Computed properties of Ag2Co2TiSe6 (P-31m)

Ag2Co2TiSe6 was derived from Ag2Cr2TiSe6 (C2/m) by replacing Cr by Co.

How was it computed?
PBEsol: plane-wave DFT (VASP), gave the structure
HSE06: hybrid DFT (VASP), at the PBEsol geometry
MACE-MPA-0: machine-learned potential, relaxed for itself

Computing times, on virtual CPUs of a shared AMD EPYC server
Method | k-points | One run
PBEsol (VASP) | 7×7×7 | not given
r2SCAN (GPAW) | 7×7×7 | 26 min on 8 CPUs
rMS-RPBEl (VASP) | 7×7×7 | not given
HSE06 (VASP) | 4×4×4 | not given
MACE-MPA-0 | n/a | under 1 s on 1 CPU
PBEsol+DMFT (w2dynamics) | 6×6×6 | not given
One run is the wall time to compute the 11-atom cell from scratch, at fixed geometry with those k-points, plus any analysis of its bands, orbitals and charges, which differs between methods. DMFT's k-points and times are for primitive cells, which can have fewer atoms, and one run covers its bands and all the iterations of its loop.

A machine-learned potential finds that this structure, once disturbed, distorts and gains at least 55 meV per atom. The properties listed below are for a state with no moment on Co.

What does the calculation predict?
Method | Band gap (eV) | Formation energy (eV/atom) | Volume per atom (Å³)
PBEsol | 0.00 | −0.375 | 19.29
HSE06 | 0.73 | n/a | n/a
MACE-MPA-0 | n/a | −0.372 | 20.50

It has no band gap in PBEsol. Dynamical mean-field theory (PBEsol+DMFT in w2dynamics; U = 7.3 eV and J = 0.88 eV on Co d; U = 3.7 eV and J = 0.57 eV on Ti d; a static U of 3 eV on Se p) describes the paramagnet at 600 K. Such results depend on U and J, and some true Mott insulators stay metals. The paramagnet is a semimetal, or has a gap too narrow to survive at this temperature. It has no large unscreened d moment.

What is known of its stability?
At 0 K, MACE-MPA-0 finds it unstable, with imaginary vibration at the zone centre (down to 50i cm⁻¹).

Where are the atoms?
The crystal is trigonal (P-31m). Its primitive cell in extended XYZ format, in Å:
11
Lattice="2.9449 -5.2353 -0.6809 2.9449 5.2353 -0.6809 -4.3799 0 7.8925" pbc="T T T"
Ti -2.19 0 3.946
Co 0.755 -1.745 3.265
Co 0.755 1.745 3.265
Se 0.179 0 4.809
Se 1.331 0 1.721
Se 1.475 -3.405 1.688
Se 0.035 3.405 4.843
Se 0.035 -3.405 4.843
Se 1.475 3.405 1.688
Ag 2.945 -3.49 -0.681
Ag 2.945 3.49 -0.681

Ti has 6 Se at 2.52 Å; Co has 6 Se at 2.40 Å; Ag has 6 Se at 2.79 Å.